Tetragonal LaReSbBi from first principles

LaReSbBi was derived from CaReSbBi (I4/mmm; itself made from BaMnSb2 by substitution) by replacing Ca by La.

PBEsol: plane-wave DFT (VASP), gave the structure
MACE-MPA-0: machine-learned potential, relaxed for itself
r2SCAN: meta-GGA DFT (VASP), at the PBEsol geometry

Computing times, on virtual CPUs of a shared server
Method | k-points | One run
PBEsol (VASP) | 8×8×8 | 76 s on 12 CPUs
r2SCAN (VASP) | 8×8×8 | 6.9 min on 2 CPUs
MACE-MPA-0 | n/a | under 1 s on 1 CPU
One run is the wall time to compute the 8-atom cell from scratch, at fixed geometry with those k-points, plus any analysis of its bands, orbitals and charges, which differs between methods.

A machine-learned potential finds that this structure, once disturbed, distorts and gains at least 149 meV per atom. The density of states is a broadened average over interpolated bands, and can be 20% or more from the value at the Fermi level itself.

{"space_group": "I4/mmm (No. 139)", "abc_angstrom": [4.415, 4.415, 20.489], "angles": [90, 90, 90], "sites": [["La", "4e", 0, 0, 0.1204], ["Sb", "4c", 0, 0.5, 0], ["Re", "4d", 0, 0.5, 0.25], ["Bi", "4e", 0, 0, 0.3306]]}

Formation energy (eV/atom): PBEsol gives −0.131, MACE-MPA-0 gives −0.111
Volume per atom (Å³): PBEsol gives 24.96, MACE-MPA-0 gives 26.88
Density of states at E_F (states/eV per atom): PBEsol gives 0.77, r2SCAN gives 0.68
Highest phonon at Γ (cm⁻¹): MACE-MPA-0 gives 144

It has no band gap in PBEsol, and the states at the Fermi level are mainly Re d. Local-orbital PBE in the program CP2K disagrees on the formation energy, giving 0.011 eV/atom.

At 0 K, local-orbital PBE in the program CP2K finds it unstable, with imaginary vibration at the zone centre (down to 89i cm⁻¹).